Relaxed structures: BiAlO3

In BiAlO3, a fraction x of the Al atoms was replaced by Mn. Every composition used one cell of 10 atoms with 2 of these sites, and the atoms and the lattice relaxed.

BiMnO3 (R3c), spin-polarized, relaxed in PBEsol:
{"group": "R3c", "cell": {"a": 5.522, "c": 13.614}, "sites": [["Bi", "6a", 0, 0, 0.4935], ["Mn", "6a", 0, 0, 0.2166], ["O", "18b", 0.1089, 0.3484, 0.2889]]}
